Crystal record: LiNbFePb (F-43m)

This crystal was derived from LiNbRuSi (F-43m) by replacing Si by Pb, then replacing Ru by Fe.

How was it computed?
The geometry is from HSE06 (VASP, 520 eV cutoff) under symmetry constraints. Single-point runs followed with RPA@r2SCAN (VASP). Values from r2SCAN (VASP) follow a separate relaxation.

Computing times, on virtual CPUs of a shared Intel Xeon server
Method | k-points | One run
HSE06 (VASP) | 4×4×4 | not given
r2SCAN (VASP) | 8×8×8 | not given
rSCAN (GPAW) | 8×8×8 | 46 s on 2 CPUs
LC-ωPBE (VASP) | 4×4×4 | not given
RPA@r2SCAN (VASP) | n/a | not given
PBEsol+DMFT (w2dynamics) | 16×16×16 | not given
One run is the wall time to compute the 4-atom cell from scratch, at fixed geometry with those k-points, plus any analysis of its bands, orbitals and charges, which differs between methods. Semilocal runs correct the energies, forces and stresses of HSE06 (VASP) for a coarse k-mesh, and a single run's time leaves them out. The RPA's time for a cell covers about twenty starts of its program, on the primitive cell and several k-meshes, which count as one run. DMFT's k-points and times are for primitive cells, which can have fewer atoms, and one run covers its bands and all the iterations of its loop.

The properties listed below are for a state with no moment on Fe. Spin-orbit coupling is left out of the properties listed below, though the crystal holds Pb. The RPA's numerical error is about 5 meV per atom in a crystal with a clear gap and 15 in one without, or at times three times that, so it doesn't resolve smaller differences. Its formation energies count from magnetic elements whose own energies can be 0.1 to 0.2 eV per atom off. The HSE06 k-mesh is coarse, which can put its gap about 0.05 eV off.

Where are the atoms?
The crystal is cubic (F-43m). Its primitive cell in extended XYZ format, in Å:
4
Lattice="0 3.0802 3.0802 3.0802 0 3.0802 3.0802 3.0802 0" pbc="T T T"
Li 0 0 0
Pb 1.54 1.54 1.54
Nb 4.62 4.62 4.62
Fe 3.08 3.08 3.08

What does the calculation predict?
Property | HSE06 | r2SCAN | RPA@r2SCAN
Band gap (eV) | 1.43 | 0.94 | n/a
Formation energy (eV/atom) | 0.373 | 0.146 | 0.008
Volume per atom (Å³) | 14.61 | 14.96 | n/a
Harmonic-mean electron mass (m_e) | n/a | 0.487 | n/a
Harmonic-mean hole mass (m_e) | n/a | 0.91 | n/a

In HSE06 the gap is indirect; the valence edge is mainly Fe d; the conduction edge is mainly Nb d. LC-ωPBE typically makes a semiconductor's gap 4.5 eV too wide. The hybrid LC-ωPBE in the program VASP disagrees on the band gap, giving 5.30 eV. Dynamical mean-field theory (PBEsol+DMFT in w2dynamics; U = 6.6 eV and J = 0.82 eV on Fe d; U = 3 eV and J = 0.48 eV on Nb d) describes the paramagnet at 600 K. Such results depend on U and J, and a gap is typically 0.6 eV off. The paramagnet is an insulator, whose states are 89% Nb and Fe d just below the gap and 92% just above. It has a gap of about 0.7 eV and no large unscreened d moment.

What is known of its stability?
At 0 K, the machine-learned potential SevenNet-0+D3(BJ) finds no imaginary vibration in a supercell of 32 atoms. In HSE06 it is unstable against its elements.